Crystal record: Ta3MoN2 (P-3m1)

This crystal was built from Ta3MoN2 (P3m1; itself made from Ta2N by substitution) by rearranging the Mo and Ta atoms into a pattern of space group P-3m1.

We optimised the atoms and lattice with plane-wave r2SCAN in our DFT code, keeping the symmetry. We then ran the hybrid HSE06 (our DFT code) on the result. For comparison we relaxed it with PBEsol (our DFT code) and the machine-learned potential PET-OMAD-S.

Computing times, on virtual CPUs of a shared AMD EPYC server
Method | k-points | One run
r2SCAN (our DFT code) | 12×12×2 | 69 s on 1 CPU
r2SCAN (VASP) | 12×12×2 | not given
PBEsol (our DFT code) | 12×12×2 | 37 s on 1 CPU
revTPSS (VASP) | 12×12×2 | not given
HSE06 (our DFT code) | 11×11×2 | 72 s on 6 CPUs
PET-OMAD-S | n/a | under 1 s on 1 CPU
PBEsol+DMFT (w2dynamics) | 14×14×2 | not given
One run is the wall time to compute the 12-atom cell from scratch, at fixed geometry with those k-points, plus any analysis of its bands, orbitals and charges, which differs between methods. DMFT's k-points and times are for primitive cells, which can have fewer atoms, and one run covers its bands and all the iterations of its loop.

HSE06 tends to make a metal's bands too wide and its moments too large, so a GGA is often nearer to measurement. The density of states is a broadened average over interpolated bands, and can be 20% or more from the value at the Fermi level itself. The k-mesh alone can make changes of about 3% in the density of states, so its trend here is hardly resolved.

data_Ta3MoN2
_symmetry_space_group_name_H-M 'P-3m1'
_symmetry_Int_Tables_number 164
_cell_length_a 3.07
_cell_length_b 3.07
_cell_length_c 19.251
_cell_angle_alpha 90
_cell_angle_beta 90
_cell_angle_gamma 120
loop_
_atom_site_label
_atom_site_fract_x
_atom_site_fract_y
_atom_site_fract_z
N1 0 0 0.1267
N2 0 0 0.375
Mo1 0.6667 0.3333 0.313
Ta1 0.3333 0.6667 0.1918
Ta2 0.6667 0.3333 0.062
Ta3 0.3333 0.6667 0.4388

Property | r2SCAN | HSE06 | PBEsol | PET-OMAD-S
Formation energy (eV/atom) | −0.705 | n/a | −0.753 | −0.805
Volume per atom (Å³) | 13.09 | n/a | 12.93 | 12.83
Bulk modulus (GPa) | n/a | n/a | 286 | 273
Density of states within 0.4 eV of E_F (states/eV per atom) | 0.52 | 0.45 | 0.52 | n/a
Shear modulus (GPa) | n/a | n/a | 112 | 95
Debye temperature from elasticity (K) | n/a | n/a | 398 | 366

It has no band gap in r2SCAN, and the states at the Fermi level are mainly Ta d and Mo d. It has none in HSE06 either. Dynamical mean-field theory (PBEsol+DMFT in w2dynamics; U = 3.7 eV and J = 0.53 eV on Mo d; a static U of 6 eV on N p) describes the paramagnet at 600 K. Such results depend on U and J, and some true Mott insulators stay metals. The paramagnet is a Fermi liquid. It has a mass enhancement of 1.1 and no large unscreened d moment.

At 0 K, PBEsol finds no imaginary vibration at the zone centre.